Crystal record: LiAg3Al4O8 (C2)

This crystal was modelled from LiAlO2 (P41212) by replacing 75% of the Li by Cu in an ordered pattern, then replacing Cu by Ag.

We optimised the atoms and lattice with plane-wave PBEsol in VASP, keeping the symmetry. We then ran the hybrid HSEsol (VASP) on the result. For comparison we relaxed it with the machine-learned potential MACE-MPA-0.

Computing times, on virtual CPUs of a shared server
Method | k-points | One run
PBEsol (VASP) | 5×5×4 | 3 min on 2 CPUs
r2SCAN (VASP) | 5×5×4 | 7.9 min on 4 CPUs
HSEsol (VASP) | 3×3×2 | 6.1 min on 6 CPUs
MACE-MPA-0 | n/a | under 1 s on 1 CPU
One run is the wall time to compute the 16-atom cell from scratch, at fixed geometry with those k-points, plus any analysis of its bands, orbitals and charges, which differs between methods.

In PBEsol, the valence edge lies off the points of symmetry and was only roughly located, which at times puts the hole mass 10% or more off.

data_LiAg3Al4O8
_symmetry_space_group_name_H-M 'C2'
_symmetry_Int_Tables_number 5
_cell_length_a 7.823
_cell_length_b 7.459
_cell_length_c 6.792
_cell_angle_alpha 90
_cell_angle_beta 91.01
_cell_angle_gamma 90
loop_
_atom_site_label
_atom_site_fract_x
_atom_site_fract_y
_atom_site_fract_z
Ag1 0.2091 0.4969 0.7374
Ag2 0 0.763 0.5
Li1 0 0.1864 0
O1 0.0566 0.6853 0.1976
O2 0.1743 0.0477 0.5535
O3 0.3301 0.4751 0.0441
O4 0.0522 0.313 0.2808
Al1 0 0.1921 0.5
Al2 0.191 0.4988 0.2441
Al3 0 0.8248 0

Li has 4 O at 2.09 to 2.16 Å; Al has 4 O at 1.75 to 1.79 Å; Ag has 4 O at 2.19 to 2.55 Å.

At 0 K, MACE-MPA-0 finds no imaginary vibration in a supercell of 64 atoms.

Property | Method and value
Band gap (eV) | PBEsol gives 1.25, HSEsol gives 2.75
Formation energy (eV/atom) | PBEsol gives −2.116, MACE-MPA-0 gives −2.219
Volume per atom (Å³) | PBEsol gives 12.38, MACE-MPA-0 gives 13.02
Bulk modulus (GPa) | MACE-MPA-0 gives 95
Harmonic-mean electron mass (m_e) | PBEsol gives 0.434
Harmonic-mean hole mass (m_e) | PBEsol gives 4.17

In PBEsol the gap is indirect; the valence edge is mainly Ag d and O p.